Relaxed structures: AlB3N2P2

Sheets with different numbers of (100) layers were taken from layered AlB3N2P2, stacked as in the bulk. Indices refer to the conventional cell of the ordered crystal (Cm). Each sheet stands free in vacuum, and its atoms and in-plane lattice relaxed.

AlB3N2P2 (Cm), relaxed in HSE06+D3 (VASP):
{"group": "Cm", "cell": {"a": 12.824, "b": 3.04, "c": 5.213, "beta": 100.9}, "sites": [["Al", "2a", 0.4668, 0, 0.5546], ["B", "2a", 0.2537, 0.5, 0.3605], ["B", "2a", 0.2855, 0, 0.9778], ["B", "2a", 0.495, 0.5, 0.9543], ["N", "2a", 0.0205, 0, 0.708], ["N", "2a", 0.2563, 0.5, 0.0895], ["P", "2a", 0.2728, 0, 0.5777], ["P", "2a", 0.4494, 0, 0.111]]}

AlB3N2P2 (Cm), relaxed in rev-vdW-DF2 (VASP):
{"group": "Cm", "cell": {"a": 12.519, "b": 3.063, "c": 5.258, "beta": 103.43}, "sites": [["Al", "2a", 0.0304, 0.5, 0.438], ["B", "2a", 0.2175, 0.5, 0.0322], ["B", "2a", 0.2511, 0, 0.652], ["B", "2a", 0.5, 0.5, 0.0317], ["N", "2a", 0.2471, 0, 0.9218], ["N", "2a", 0.4756, 0.5, 0.277], ["P", "2a", 0.0467, 0.5, 0.8805], ["P", "2a", 0.2318, 0.5, 0.4334]]}

AlB3N2P2 (Cm), relaxed in r2SCAN+D3(BJ) (VASP):
{"group": "Cm", "cell": {"a": 12.565, "b": 3.05, "c": 5.23, "beta": 103.4}, "sites": [["Al", "2a", 0.0312, 0.5, 0.4367], ["B", "2a", 0.0011, 0, 0.0322], ["B", "2a", 0.2165, 0.5, 0.0322], ["B", "2a", 0.25, 0, 0.652], ["N", "2a", 0.2465, 0, 0.9224], ["N", "2a", 0.477, 0.5, 0.278], ["P", "2a", 0.0466, 0.5, 0.8792], ["P", "2a", 0.2311, 0.5, 0.4339]]}

A sheet of AlB3N2P2 (Cm), 1 layer, relaxed in HSE06+D3 (VASP):
8
Lattice="5.2113 0 0 0 3.0409 0 0 0 16.3577" pbc="T T F"
N 1.522 0 6.474
B 0.179 0 6.811
Al 2.194 1.52 7.152
P 4.464 1.52 7.389
B 4.765 1.52 9.458
P 1.611 1.52 9.607
N 4.114 0 9.826
B 2.695 0 9.858

A sheet of AlB3N2P2 (Cm), 1 layer, relaxed in rev-vdW-DF2 (VASP):
8
Lattice="5.246 0 0 0 3.0593 0 0 0 16.3577" pbc="T T F"
N 1.529 0 6.475
B 0.175 0 6.802
Al 2.216 1.53 7.15
P 4.493 1.53 7.382
B 4.802 1.53 9.465
P 1.623 1.53 9.61
N 4.14 0 9.83
B 2.71 0 9.863

A sheet of AlB3N2P2 (Cm), 1 layer, relaxed in r2SCAN+D3(BJ) (VASP):
8
Lattice="5.2242 0 0 0 3.0486 0 0 0 16.3577" pbc="T T F"
N 1.528 0 6.485
B 0.177 0 6.808
Al 2.199 1.524 7.158
P 4.47 1.524 7.373
B 4.782 1.524 9.456
P 1.618 1.524 9.611
N 4.124 0 9.828
B 2.699 0 9.859

A sheet of AlB3N2P2 (Cm), 2 layers, relaxed in HSE06+D3 (VASP):
16
Lattice="5.2114 0 0 0 3.0402 0 0 0 22.4543" pbc="T T F"
N 1.512 0 6.361
B 0.17 0 6.698
Al 2.184 1.52 7.04
P 4.454 1.52 7.275
B 4.75 1.52 9.343
P 1.593 1.52 9.494
B 2.678 0 9.738
N 4.096 0 9.705
N 0.152 1.52 12.699
B 4.017 1.52 13.019
Al 0.819 0 13.377
P 3.09 0 13.593
B 3.389 0 15.663
P 0.234 0 15.823
N 2.738 1.52 16.031
B 1.319 1.52 16.068

A sheet of AlB3N2P2 (Cm), 2 layers, relaxed in rev-vdW-DF2 (VASP):
16
Lattice="5.2511 0 0 0 3.0606 0 0 0 22.4543" pbc="T T F"
N 1.531 0 6.47
B 0.176 0 6.795
Al 2.218 1.53 7.145
P 4.497 1.53 7.371
B 4.801 1.53 9.454
P 1.615 1.53 9.607
N 4.135 0 9.811
B 2.705 0 9.853
N 0.14 1.53 12.597
B 4.031 1.53 12.903
Al 0.824 0 13.271
P 3.102 0 13.476
B 3.41 0 15.56
P 0.228 0 15.721
N 2.748 1.53 15.927
B 1.318 1.53 15.966

A sheet of AlB3N2P2 (Cm), 2 layers, relaxed in r2SCAN+D3(BJ) (VASP):
16
Lattice="5.2255 0 0 0 3.0483 0 0 0 22.4543" pbc="T T F"
N 1.532 0 6.456
B 0.181 0 6.777
Al 2.203 1.524 7.13
P 4.474 1.524 7.341
B 4.783 1.524 9.422
P 1.613 1.524 9.582
B 2.696 0 9.824
N 4.121 0 9.787
N 0.139 1.524 12.629
B 4.01 1.524 12.932
Al 0.809 0 13.298
P 3.079 0 13.493
B 3.39 0 15.577
P 0.225 0 15.742
B 1.308 1.524 15.985
N 2.733 1.524 15.95
